GdCu5Sn (Pnma)

The starting structure is Materials Project mp-1212701.

VASP relaxed the atoms and the lattice in PBE+U, with PBE PAW potentials (Cu, Sn_d, Gd), a 520 eV cutoff, Gaussian smearing of 0.1 eV, U = 6 eV on Gd f and 3×5×3 k-points along the computed cell's own vectors. The spins are collinear and spin–orbit coupling is left out, so no moment has an orbital part. An atom's moment is the part within a sphere round it, so the atoms' moments needn't add up to the cell's. In a test, a search of spin orders like the one below ended with antiparallel spins for three in four known antiferromagnets, and with parallel ones for seven in eight ferromagnets.

Computing times, on virtual CPUs of a shared Intel Xeon server
Method | k-points | Work | Runs | Total CPU time
PBE+U (VASP) | 3×5×3 | 1 cell of 28 atoms, relaxed | 6 | 29 h
A total includes any relaxation, mostly from another method's geometry, and further runs for band edges, spin states, other properties or references, whose cells and meshes can differ.

The PBE+U formation energy is against the pure elements, each relaxed by the same method, and has no fitted corrections. In a test on known compounds, such values lay typically 0.05 eV per atom from measured enthalpies, and over 0.18 in one case of ten. It doesn't show whether the crystal is stable against other compounds.

Property | Method and value
Net spin moment of the 28-atom cell | PBE+U gives 0.00 μB
Formation energy | PBE+U gives −0.244 eV/atom
Volume | PBE+U gives 15.93 Å³ per atom

In PBE+U the state given has antiparallel spins that cancel, and no gap or one of under 0.1 eV. Its spins started with sizes of 7 μB on Gd. The crystal was first relaxed from a start with parallel spins, and two other patterns of signs were then tried at that geometry. The lower lay 3 meV per atom of Gd below the first state, so it was relaxed in its turn and is the one given. The first had parallel spins, with a net moment of 28.62 μB for this cell. So small a difference leaves the true order open. The relaxation kept the symmetry of the atoms and their starting spins. Any distortions of under 0.02 Å were then averaged out.

The crystal is orthorhombic (Pnma). Its 28-atom cell in POSCAR format:
GdCu5Sn
1.0
8.3084 0 0
0 5.0473 0
0 0 10.6371
Cu Sn Gd
20 4 4
Direct
0.3173 0.25 0.2425
0.6827 0.75 0.7575
0.1827 0.75 0.7425
0.8173 0.25 0.2575
0.0691 0.9993 0.312
0.9309 0.0007 0.688
0.4309 0.0007 0.812
0.9309 0.4993 0.688
0.5691 0.9993 0.188
0.0691 0.5007 0.312
0.5691 0.5007 0.188
0.4309 0.4993 0.812
0.4178 0.25 0.0166
0.5822 0.75 0.9834
0.0822 0.75 0.5166
0.9178 0.25 0.4834
0.0599 0.25 0.1032
0.9401 0.75 0.8968
0.4401 0.75 0.6032
0.5599 0.25 0.3968
0.1386 0.25 0.861
0.8614 0.75 0.139
0.3614 0.75 0.361
0.6386 0.25 0.639
0.2523 0.25 0.5615
0.7477 0.75 0.4385
0.2477 0.75 0.0615
0.7523 0.25 0.9385

Spin moments in μB, in the same order of atoms:
PBE+U: 0.00 0.00 0.00 0.00 0.00 0.00 0.00 0.00 0.00 0.00 0.00 0.00 0.00 0.00 0.00 0.00 0.01 0.01 −0.01 −0.01 0.01 0.01 −0.01 −0.01 6.92 6.92 −6.92 −6.92